Relaxed structures: KYbS2

The outermost plane of K on both faces of a (11-20) film of KYbS2 was replaced by Na, Rb or Cs. The film has 16 atoms in its cell. They relaxed, at the in-plane lattice that an earlier step gave it.

A (11-20) film of KYbS2, about 8 Å thick, relaxed in PBEsol:
16
Lattice="7.5837 0.0001 0 -2.06 6.5286 0 0 0 18.9288" pbc="T T F"
K -1.03 3.264 6.347
S 1.851 1.67 6.423
S 3.673 4.859 6.423
Yb 3.792 0 6.844
K 0 0 8.341
Yb 2.762 3.264 8.34
S 4.891 1.583 8.53
S 0.633 4.946 8.53
S 1.663 1.681 10.399
S 3.861 4.847 10.399
Yb 3.792 0 10.589
K -1.03 3.264 10.588
Yb 2.762 3.264 12.085
S 4.703 1.594 12.506
S 0.821 4.934 12.506
K 0 0 12.582

A (11-20) film of KYbS2, about 8 Å thick, with Na for the outermost K, relaxed in PBEsol:
16
Lattice="7.5837 0.0001 0 -2.06 6.5286 0 0 0 19.2344" pbc="T T F"
S 1.816 1.689 6.625
S 3.707 4.839 6.625
Yb 3.792 0 6.948
Na -1.03 3.264 7
K 0 0 8.471
Yb 2.762 3.264 8.511
S 4.912 1.589 8.645
S 0.612 4.94 8.645
S 1.642 1.676 10.589
S 3.882 4.853 10.589
Yb 3.792 0 10.723
K -1.03 3.264 10.763
Na 0 0 12.235
Yb 2.762 3.264 12.287
S 4.737 1.575 12.609
S 0.786 4.954 12.609

A (11-20) film of KYbS2, about 8 Å thick, with Rb for the outermost K, relaxed in PBEsol:
16
Lattice="7.5837 0.0001 0 -2.06 6.5286 0 0 0 19.2344" pbc="T T F"
Rb -1.03 3.264 6.284
S 1.877 1.66 6.553
S 3.647 4.868 6.553
Yb 3.792 0 7.021
K 0 0 8.489
Yb 2.762 3.264 8.486
S 4.888 1.587 8.698
S 0.636 4.942 8.698
S 1.666 1.678 10.536
S 3.858 4.851 10.536
Yb 3.792 0 10.748
K -1.03 3.264 10.745
Yb 2.762 3.264 12.214
S 4.677 1.604 12.681
S 0.847 4.925 12.681
Rb 0 0 12.951

A (11-20) film of KYbS2, about 8 Å thick, with Cs for the outermost K, relaxed in PBEsol:
16
Lattice="7.5837 0.0001 0 -2.06 6.5286 0 0 0 19.2344" pbc="T T F"
Cs -1.03 3.264 6.019
S 1.902 1.648 6.536
S 3.622 4.88 6.536
Yb 3.792 0 7.045
K 0 0 8.483
Yb 2.762 3.264 8.482
S 4.885 1.594 8.711
S 0.638 4.935 8.711
S 1.668 1.671 10.524
S 3.855 4.858 10.524
Yb 3.792 0 10.753
K -1.03 3.264 10.752
Yb 2.762 3.264 12.189
S 4.652 1.616 12.698
S 0.872 4.913 12.698
Cs 0 0 13.216
